Crystal record: TaMo3Ge4Si4 (I4mm)

This crystal was built from WGeSi (I4mm; itself made from WSi2 by substitution) by replacing W by Ta, then replacing 75% of the Ta by Mo in an ordered pattern.

Structure relaxed by PBE in a DFT program. Relaxed separately: the machine-learned potential MACE-MPA-0.

Computing times, on virtual CPUs of a shared Intel Xeon (Granite Rapids) server
Method | k-points | One run
PBE | 6×6×6 | 2.4 min on 1 CPU
MACE-MPA-0 | n/a | under 1 s on 1 CPU
One run is the wall time to compute the 12-atom cell from scratch, at fixed geometry with those k-points, plus any analysis of its bands, orbitals and charges, which differs between methods.

The density of states is a broadened average over interpolated bands, and can be 20% or more from the value at the Fermi level itself.

The crystal is tetragonal (I4mm). Its primitive cell in fractional coordinates:
a, b, c = 4.657, 4.657, 8.805 Å; α, β, γ = 105.33°, 74.67°, 90°
Si 0.1703 0.8297 0.6595
Si 0.4181 0.0819 0.1638
Si 0.6702 0.3298 0.6596
Si 0.9181 0.5819 0.1638
Ge 0.3316 0.6684 0.3369
Ge 0.5837 0.9163 0.8327
Ge 0.8319 0.1681 0.3362
Ge 0.0837 0.4163 0.8327
Mo 0.9978 0.0022 0.0043
Mo 0.2482 0.2518 0.5037
Mo 0.7482 0.7518 0.5037
Ta 0.4985 0.5015 0.0031

At 0 K, MACE-MPA-0 finds no imaginary vibration in a supercell of 48 atoms.

Property | Method and value
Formation energy (eV/atom) | PBE gives −0.272, MACE-MPA-0 gives −0.297
Volume per atom (Å³) | PBE gives 14.76, MACE-MPA-0 gives 14.58
Bulk modulus (GPa) | MACE-MPA-0 gives 185
Density of states within 0.4 eV of E_F (states/eV per atom) | PBE gives 0.29

It has no band gap in PBE, and the states at the Fermi level are mainly Mo d and Ta d.